Relaxed structures: EuMnCoAs2

The amount of Ge in EuMnCoAs2 was varied, by putting it in place of one As atom in cells of 25 and 10 atoms. In each cell the atoms and the lattice relaxed.

Ge substituting for As in EuMnCoAs2 (I-4m2), 25% Ge, spin-polarized, relaxed in PBEsol:
10
Lattice="-3.9654 3.9634 0 -3.9672 -3.9652 0 -1.9836 -1.9826 5.1481" pbc="T T T"
Eu 0 0 0.001
Ge -5.95 -1.983 1.383
As -1.984 -1.983 1.415
Mn -3.955 -1.973 2.582
Co -5.94 0.006 2.579
Co -1.992 -0.008 2.579
Mn -3.977 1.971 2.582
As -3.967 -3.965 3.711
As -3.966 -0.001 3.776
Eu -5.95 -1.983 5.133
